Relaxed structures: HfZr2TiN4

Biaxial strain was applied to HfZr2TiN4 in the (001) plane. Positive strain is tensile. Indices refer to the conventional cell of the ordered crystal (Pmm2). The atoms and the rest of the lattice relaxed, so that the only stress is the imposed one.

HfZr2TiN4 (Pmm2), relaxed in r2SCAN (VASP):
{"group": "Pmm2", "cell": {"a": 3.12, "b": 5.384, "c": 5.397}, "sites": [["Hf", "1c", 0.5, 0, 0.1677], ["N", "2g", 0, 0.2516, 0.0103], ["N", "2h", 0.5, 0.2551, 0.4901], ["Ti", "1b", 0, 0.5, 0.334], ["Zr", "1a", 0, 0, 0.6648], ["Zr", "1d", 0.5, 0.5, 0.8326]]}

HfZr2TiN4 (Pmm2), relaxed in PBEsol (Quantum ESPRESSO):
{"group": "Pmm2", "cell": {"a": 3.1, "b": 5.341, "c": 5.362}, "sites": [["Hf", "1c", 0.5, 0, 0.1682], ["N", "2g", 0, 0.2524, 0.0094], ["N", "2h", 0.5, 0.2564, 0.4911], ["Ti", "1b", 0, 0.5, 0.3332], ["Zr", "1a", 0, 0, 0.6643], ["Zr", "1d", 0.5, 0.5, 0.8332]]}

HfZr2TiN4 (Pmm2), -2% biaxial strain in the (001) plane, relaxed in r2SCAN (VASP):
{"group": "Pmm2", "cell": {"a": 3.058, "b": 5.276, "c": 5.457}, "sites": [["Hf", "1c", 0.5, 0, 0.1677], ["N", "2g", 0, 0.2517, 0.0106], ["N", "2h", 0.5, 0.2559, 0.4893], ["Ti", "1b", 0, 0.5, 0.3351], ["Zr", "1a", 0, 0, 0.664], ["Zr", "1d", 0.5, 0.5, 0.8335]]}

HfZr2TiN4 (Pmm2), -2% biaxial strain in the (001) plane, relaxed in PBEsol (Quantum ESPRESSO):
{"group": "Pmm2", "cell": {"a": 3.038, "b": 5.234, "c": 5.424}, "sites": [["Hf", "1c", 0.5, 0, 0.1687], ["N", "2g", 0, 0.2525, 0.0096], ["N", "2h", 0.5, 0.2572, 0.4903], ["Ti", "1b", 0, 0.5, 0.3339], ["Zr", "1a", 0, 0, 0.6639], ["Zr", "1d", 0.5, 0.5, 0.8336]]}

HfZr2TiN4 (Pmm2), -1% biaxial strain in the (001) plane, relaxed in r2SCAN (VASP):
{"group": "Pmm2", "cell": {"a": 3.089, "b": 5.33, "c": 5.426}, "sites": [["Hf", "1c", 0.5, 0, 0.1676], ["N", "2g", 0, 0.2517, 0.0104], ["N", "2h", 0.5, 0.2555, 0.4897], ["Ti", "1b", 0, 0.5, 0.3347], ["Zr", "1a", 0, 0, 0.6643], ["Zr", "1d", 0.5, 0.5, 0.8331]]}

HfZr2TiN4 (Pmm2), -1% biaxial strain in the (001) plane, relaxed in PBEsol (Quantum ESPRESSO):
{"group": "Pmm2", "cell": {"a": 3.069, "b": 5.287, "c": 5.393}, "sites": [["Hf", "1c", 0.5, 0, 0.1684], ["N", "2g", 0, 0.2525, 0.0095], ["N", "2h", 0.5, 0.2568, 0.4907], ["Ti", "1b", 0, 0.5, 0.3337], ["Zr", "1a", 0, 0, 0.6641], ["Zr", "1d", 0.5, 0.5, 0.8335]]}

HfZr2TiN4 (Pmm2), +1% biaxial strain in the (001) plane, relaxed in r2SCAN (VASP):
{"group": "Pmm2", "cell": {"a": 3.151, "b": 5.438, "c": 5.368}, "sites": [["Hf", "1c", 0.5, 0, 0.1681], ["N", "2g", 0, 0.2515, 0.0101], ["N", "2h", 0.5, 0.2547, 0.4906], ["Ti", "1b", 0, 0.5, 0.3331], ["Zr", "1a", 0, 0, 0.6655], ["Zr", "1d", 0.5, 0.5, 0.8319]]}

HfZr2TiN4 (Pmm2), +1% biaxial strain in the (001) plane, relaxed in PBEsol (Quantum ESPRESSO):
{"group": "Pmm2", "cell": {"a": 3.131, "b": 5.394, "c": 5.333}, "sites": [["Hf", "1c", 0.5, 0, 0.1683], ["N", "2g", 0, 0.2524, 0.0093], ["N", "2h", 0.5, 0.256, 0.4916], ["Ti", "1b", 0, 0.5, 0.3325], ["Zr", "1a", 0, 0, 0.6647], ["Zr", "1d", 0.5, 0.5, 0.8328]]}

HfZr2TiN4 (Pmm2), +2% biaxial strain in the (001) plane, relaxed in r2SCAN (VASP):
{"group": "Pmm2", "cell": {"a": 3.183, "b": 5.492, "c": 5.34}, "sites": [["Hf", "1c", 0.5, 0, 0.1688], ["N", "2g", 0, 0.2514, 0.0099], ["N", "2h", 0.5, 0.2543, 0.4911], ["Ti", "1b", 0, 0.5, 0.3318], ["Zr", "1a", 0, 0, 0.6663], ["Zr", "1d", 0.5, 0.5, 0.8311]]}

HfZr2TiN4 (Pmm2), +2% biaxial strain in the (001) plane, relaxed in PBEsol (Quantum ESPRESSO):
{"group": "Pmm2", "cell": {"a": 3.162, "b": 5.448, "c": 5.304}, "sites": [["Hf", "1c", 0.5, 0, 0.1687], ["N", "2g", 0, 0.2524, 0.0091], ["N", "2h", 0.5, 0.2556, 0.492], ["Ti", "1b", 0, 0.5, 0.3315], ["Zr", "1a", 0, 0, 0.6653], ["Zr", "1d", 0.5, 0.5, 0.8322]]}

HfZr2TiN4 (Pmm2), +2% biaxial strain in the (001) plane, other dimensions held, relaxed in r2SCAN (VASP):
{"group": "Pmm2", "cell": {"a": 3.183, "b": 5.492, "c": 5.397}, "sites": [["Hf", "1c", 0.5, 0, 0.1687], ["N", "2g", 0, 0.2512, 0.0099], ["N", "2h", 0.5, 0.2541, 0.4909], ["Ti", "1b", 0, 0.5, 0.3324], ["Zr", "1a", 0, 0, 0.666], ["Zr", "1d", 0.5, 0.5, 0.8313]]}

HfZr2TiN4 (Pmm2), +2% biaxial strain in the (001) plane, other dimensions held, relaxed in PBEsol (Quantum ESPRESSO):
{"group": "Pmm2", "cell": {"a": 3.162, "b": 5.448, "c": 5.362}, "sites": [["Hf", "1c", 0.5, 0, 0.1688], ["N", "2g", 0, 0.2522, 0.009], ["N", "2h", 0.5, 0.2555, 0.4919], ["Ti", "1b", 0, 0.5, 0.3319], ["Zr", "1a", 0, 0, 0.6651], ["Zr", "1d", 0.5, 0.5, 0.8323]]}
